Relaxed structures: Bi2Te2Se

In Bi2Te2Se, one Bi atom in 14 was replaced by Sc or Re. All runs used one cell of 35 atoms, in which the atoms and the lattice relaxed.

Bi2Te2Se (R-3m), relaxed in r2SCAN+rVV10:
{"group": "R-3m", "cell": {"a": 4.305, "c": 30.983}, "sites": [["Bi", "6c", 0, 0, 0.393], ["Se", "3a", 0, 0, 0], ["Te", "6c", 0, 0, 0.2171]]}

Sc substituting for Bi in Bi2Te2Se (R-3m), 1 in 14, relaxed in r2SCAN+rVV10:
{"group": "R3", "cell": {"a": 11.345, "c": 30.923}, "sites": [["Bi", "3a", 0, 0, 0.8214], ["Bi", "9b", 0.0503, 0.2374, 0.488], ["Bi", "9b", 0.0519, 0.2414, 0.7009], ["Bi", "9b", 0.1401, 0.7143, 0.0343], ["Bi", "9b", 0.1441, 0.7164, 0.8217], ["Sc", "3a", 0, 0, 0.0439], ["Se", "3a", 0, 0, 0.4289], ["Se", "9b", 0.0443, 0.2205, 0.0922], ["Se", "9b", 0.1425, 0.7146, 0.4287], ["Te", "3a", 0, 0, 0.2124], ["Te", "3a", 0, 0, 0.6451], ["Te", "9b", 0.0463, 0.2378, 0.8786], ["Te", "9b", 0.048, 0.2389, 0.3115], ["Te", "9b", 0.1422, 0.7119, 0.2114], ["Te", "9b", 0.1547, 0.7106, 0.649]]}

Sc substituting for Bi in Bi2Te2Se (R-3m), 1 in 14, relaxed in rVV10:
{"group": "R3", "cell": {"a": 11.572, "c": 30.654}, "sites": [["Bi", "3a", 0, 0, 0.2511], ["Bi", "9b", 0.0495, 0.2371, 0.9179], ["Bi", "9b", 0.0523, 0.2415, 0.1279], ["Bi", "9b", 0.1403, 0.7145, 0.4613], ["Bi", "9b", 0.1435, 0.7163, 0.2517], ["Sc", "3a", 0, 0, 0.4723], ["Se", "3a", 0, 0, 0.8572], ["Se", "9b", 0.0441, 0.2202, 0.5205], ["Se", "9b", 0.1429, 0.7152, 0.8571], ["Te", "3a", 0, 0, 0.0707], ["Te", "3a", 0, 0, 0.6436], ["Te", "9b", 0.0461, 0.2376, 0.3099], ["Te", "9b", 0.0485, 0.2392, 0.7372], ["Te", "9b", 0.1418, 0.7116, 0.6428], ["Te", "9b", 0.1569, 0.71, 0.0753]]}

Re substituting for Bi in Bi2Te2Se (R-3m), 1 in 14, spin-polarized, relaxed in r2SCAN+rVV10:
{"group": "R3", "cell": {"a": 11.36, "c": 30.565}, "sites": [["Bi", "3a", 0, 0, 0.8922], ["Bi", "9b", 0.049, 0.8089, 0.3461], ["Bi", "9b", 0.0499, 0.8126, 0.56], ["Bi", "9b", 0.1436, 0.4269, 0.6795], ["Bi", "9b", 0.1466, 0.429, 0.8922], ["Re", "3a", 0, 0, 0.6741], ["Se", "3a", 0, 0, 0.285], ["Se", "9b", 0.0485, 0.8084, 0.952], ["Se", "9b", 0.168, 0.4615, 0.2926], ["Te", "3a", 0, 0, 0.0703], ["Te", "3a", 0, 0, 0.5015], ["Te", "9b", 0.0413, 0.8323, 0.7289], ["Te", "9b", 0.044, 0.8075, 0.1692], ["Te", "9b", 0.1417, 0.4277, 0.5019], ["Te", "9b", 0.1439, 0.4261, 0.0698]]}
